Relaxed structures: MnCo4Te6

Biaxial strain was applied to MnCo4Te6 in the (0001) plane. Positive strain is tensile. Indices refer to the conventional cell of the ordered crystal (R-3). The atoms and the rest of the lattice relaxed, so that the only stress is the imposed one.

MnCo4Te6 (R-3), -1% biaxial strain in the (0001) plane, spin-polarized, not the ground state, relaxed in PBEsol:
{"group": "R-3", "cell": {"a": 6.639, "c": 15.922}, "sites": [["Co", "6c", 0, 0, 0.1619], ["Co", "6c", 0, 0, 0.3383], ["Mn", "3a", 0, 0, 0], ["Te", "18f", 0.0054, 0.3463, 0.917]]}

MnCo4Te6 (R-3), -1% biaxial strain in the (0001) plane, spin-polarized, not the ground state, relaxed in r2SCAN (doubtful):
{"group": "R-3", "cell": {"a": 6.714, "c": 17.316}, "sites": [["Co", "6c", 0, 0, 0.1489], ["Co", "6c", 0, 0, 0.3453], ["Mn", "3a", 0, 0, 0], ["Te", "18f", 0.0143, 0.6995, 0.2498]]}

MnCo4Te6 (R-3), -1% biaxial strain in the (0001) plane, spin-polarized, not the ground state, relaxed in HSE06 (doubtful):
{"group": "R-3", "cell": {"a": 6.895, "c": 16.825}, "sites": [["Co", "6c", 0, 0, 0.16], ["Co", "6c", 0, 0, 0.3376], ["Mn", "3a", 0, 0, 0], ["Te", "18f", 0.0022, 0.3492, 0.916]]}

MnCo4Te6 (R-3), -2% biaxial strain in the (0001) plane, spin-polarized, not the ground state, relaxed in PBEsol:
{"group": "R-3", "cell": {"a": 6.572, "c": 16.123}, "sites": [["Co", "6c", 0, 0, 0.1618], ["Co", "6c", 0, 0, 0.3382], ["Mn", "3a", 0, 0, 0], ["Te", "18f", 0.0048, 0.3462, 0.9167]]}

MnCo4Te6 (R-3), -2% biaxial strain in the (0001) plane, spin-polarized, not the ground state, relaxed in r2SCAN (doubtful):
{"group": "R-3", "cell": {"a": 6.646, "c": 17.519}, "sites": [["Co", "6c", 0, 0, 0.1479], ["Co", "6c", 0, 0, 0.3456], ["Mn", "3a", 0, 0, 0], ["Te", "18f", 0.0151, 0.7018, 0.2497]]}

MnCo4Te6 (R-3), -2% biaxial strain in the (0001) plane, spin-polarized, not the ground state, relaxed in HSE06 (doubtful):
{"group": "R-3", "cell": {"a": 6.825, "c": 17.149}, "sites": [["Co", "6c", 0, 0, 0.1555], ["Co", "6c", 0, 0, 0.3406], ["Mn", "3a", 0, 0, 0], ["Te", "18f", 0.0084, 0.3563, 0.9164]]}

MnCo4Te6 (R-3), -3% biaxial strain in the (0001) plane, spin-polarized, not the ground state, relaxed in PBEsol:
{"group": "R-3", "cell": {"a": 6.505, "c": 16.342}, "sites": [["Co", "6c", 0, 0, 0.1617], ["Co", "6c", 0, 0, 0.3381], ["Mn", "3a", 0, 0, 0], ["Te", "18f", 0.0044, 0.3461, 0.9164]]}

MnCo4Te6 (R-3), -3% biaxial strain in the (0001) plane, spin-polarized, not the ground state, relaxed in r2SCAN (doubtful):
{"group": "R-3", "cell": {"a": 6.578, "c": 17.712}, "sites": [["Co", "6c", 0, 0, 0.1473], ["Co", "6c", 0, 0, 0.3456], ["Mn", "3a", 0, 0, 0], ["Te", "18f", 0.0158, 0.3123, 0.2496]]}

MnCo4Te6 (R-3), -3% biaxial strain in the (0001) plane, spin-polarized, not the ground state, relaxed in HSE06 (doubtful):
{"group": "R-3", "cell": {"a": 6.755, "c": 17.462}, "sites": [["Co", "6c", 0, 0, 0.1521], ["Co", "6c", 0, 0, 0.3428], ["Mn", "3a", 0, 0, 0], ["Te", "18f", 0.014, 0.3627, 0.9166]]}

MnCo4Te6 (R-3), -3% biaxial strain in the (0001) plane, other dimensions held, spin-polarized, not the ground state, relaxed in PBEsol:
{"group": "R-3", "cell": {"a": 6.505, "c": 15.735}, "sites": [["Co", "6c", 0, 0, 0.1633], ["Co", "6c", 0, 0, 0.3379], ["Mn", "3a", 0, 0, 0], ["Te", "18f", 0.002, 0.3435, 0.9164]]}

MnCo4Te6 (R-3), -3% biaxial strain in the (0001) plane, other dimensions held, spin-polarized, not the ground state, relaxed in r2SCAN (doubtful):
{"group": "R-3", "cell": {"a": 6.578, "c": 17.107}, "sites": [["Co", "6c", 0, 0, 0.1486], ["Co", "6c", 0, 0, 0.346], ["Mn", "3a", 0, 0, 0], ["Te", "18f", 0.0156, 0.3144, 0.2489]]}

MnCo4Te6 (R-3), -3% biaxial strain in the (0001) plane, other dimensions held, spin-polarized, not the ground state, relaxed in HSE06 (doubtful):
{"group": "R-3", "cell": {"a": 6.755, "c": 16.651}, "sites": [["Co", "6c", 0, 0, 0.1583], ["Co", "6c", 0, 0, 0.338], ["Mn", "3a", 0, 0, 0], ["Te", "18f", 0.002, 0.3517, 0.9154]]}
